Hexagonal Y3CdAlS7 from first principles

The starting structure is that of Gd3MnAlS7 (P6_3), with Gd replaced by Y and Mn replaced by Cd.

PBEsol: plane-wave DFT (VASP), gave the structure
PBE0@PBE: hybrid DFT (GPAW), at the PBEsol geometry
PET-MAD-S 1.6: machine-learned potential, relaxed for itself
r2SCAN: meta-GGA DFT (VASP), at the PBEsol geometry

Computing times, on virtual CPUs of a shared server
Method | k-points | One run
PBEsol (VASP) | 3×3×4 | not given
r2SCAN (VASP) | 3×3×4 | not given
PBE0@PBE (GPAW) | 2×2×2 | 4.6 min on 6 CPUs
PET-MAD-S 1.6 | n/a | under 1 s on 1 CPU
One run is the wall time to compute the 24-atom cell from scratch, at fixed geometry with those k-points, plus any analysis of its bands, orbitals and charges, which differs between methods.

The PBE0@PBE k-mesh misses a band edge, which was reached by a step of 0.32 eV along the PBEsol bands. The formation energy's elemental references include the S8 molecule. In PBEsol, the conduction edge lies off the points of symmetry and was only roughly located, which at times puts the electron mass 10% or more off.

The crystal is hexagonal, P63 (No. 173), with a = 9.570 Å, c = 6.181 Å. Its sites are Al 2b (1/3, 2/3, 0.158); S 6c (0.1141, 0.2617, 0.314), 6c (0.5211, 0.0901, 0.499), 2b (2/3, 1/3, 0.022); Y 6c (0.3812, 0.2256, 0.234); Cd 2a (0, 0, 0.045). Y has 7 S at 2.72 to 3.00 Å; Al has 4 S at 2.25 Å; Cd has 6 S at 2.60 to 2.74 Å.

Property | Method and value
Band gap (eV) | PBEsol gives 2.13, PBE0@PBE gives 3.98, r2SCAN gives 2.67
Formation energy (eV/atom) | PBEsol gives −1.641, PET-MAD-S 1.6 gives −1.896
Volume per atom (Å³) | PBEsol gives 20.43, PET-MAD-S 1.6 gives 21.30
Bulk modulus (GPa) | PET-MAD-S 1.6 gives 58
Harmonic-mean electron mass (m_e) | PBEsol gives 0.545

In PBEsol the gap is nearly direct; the valence edge is mainly S p.

At 0 K, PET-MAD-S 1.6 finds no imaginary vibration in a supercell of 48 atoms.